Crystal record: HfCr2SiC4 (P3m1)

This crystal was built from TiMo2SiC4 (P3m1; itself made from SiC by substitution) by replacing Mo by Cr, then replacing Ti by Hf.

The geometry is from r2SCAN (our DFT code, 500 eV cutoff) under symmetry constraints. Values from the hybrid HSE06 (our DFT code), PBEsol (our DFT code) and the machine-learned potential MACE-MPA-0 follow a separate relaxation.

Computing times, on virtual CPUs of a shared AMD EPYC server
Method | k-points | One run
r2SCAN (our DFT code) | 14×14×4 | 74 s on 1 CPU
r2SCAN (VASP) | 14×14×4 | not given
PBEsol (our DFT code) | 14×14×4 | 41 s on 1 CPU
TPSS (VASP) | 14×14×4 | not given
HSE06 (our DFT code) | 11×11×3 | 74 s on 4 CPUs
MACE-MPA-0 | n/a | under 1 s on 1 CPU
PBEsol+DMFT (w2dynamics) | 16×16×4 | not given
One run is the wall time to compute the 8-atom cell from scratch, at fixed geometry with those k-points, plus any analysis of its bands, orbitals and charges, which differs between methods. DMFT's k-points and times are for primitive cells, which can have fewer atoms, and one run covers its bands and all the iterations of its loop.

The properties listed below are for a state with no moment on Cr. The formation energy's elemental references include diamond-cubic C. HSE06 tends to make a metal's bands too wide and its moments too large, so a GGA is often nearer to measurement. The density of states is a broadened average over interpolated bands, and can be 20% or more from the value at the Fermi level itself. A review of the runs doubts the density of states from PBEsol (our DFT code), r2SCAN (our DFT code) and TPSS (VASP), as the average over energy may be far from the value at the Fermi level itself, and can even change the other way.

The crystal is trigonal (P3m1). Its primitive cell in extended XYZ format, in Å:
8
Lattice="3.2612 0 0 -1.6306 2.8243 0 0 0 9.9955" pbc="T T T"
C 0 0 7.246
C 1.631 0.941 2.411
C 0 1.883 4.738
C 0 1.883 0.376
Si 0 1.883 6.695
Hf 0 0 9.487
Cr 1.631 0.941 4.236
Cr 0 1.883 2.315

Property | r2SCAN | HSE06 | PBEsol | MACE-MPA-0
Formation energy (eV/atom) | 0.177 | 0.488 | 0.211 | 0.205
Volume per atom (Å³) | 11.51 | 11.36 | 11.32 | 11.60
Bulk modulus (GPa) | n/a | 204 | 200 | 162
Density of states at E_F (states/eV per atom) | 0.39 | 0.15 | 0.49 | n/a
Shear modulus (GPa) | n/a | 52 | 41 | 46
Debye temperature from elasticity (K) | n/a | 422 | 377 | 396
Highest phonon at Γ (cm⁻¹) | 724 | 745 | 710 | 604

It has no band gap in r2SCAN, and the states at the Fermi level are mainly Cr d. It has none in HSE06 either. Dynamical mean-field theory (PBEsol+DMFT in w2dynamics; U = 4.5 eV and J = 0.7 eV on Cr d) describes the paramagnet at 600 K. Such results depend on U and J. The paramagnet is a Fermi liquid. It has a mass enhancement of 1.3 and no large unscreened d moment.

At 0 K, r2SCAN finds no imaginary vibration at the zone centre. In r2SCAN it is unstable against its elements.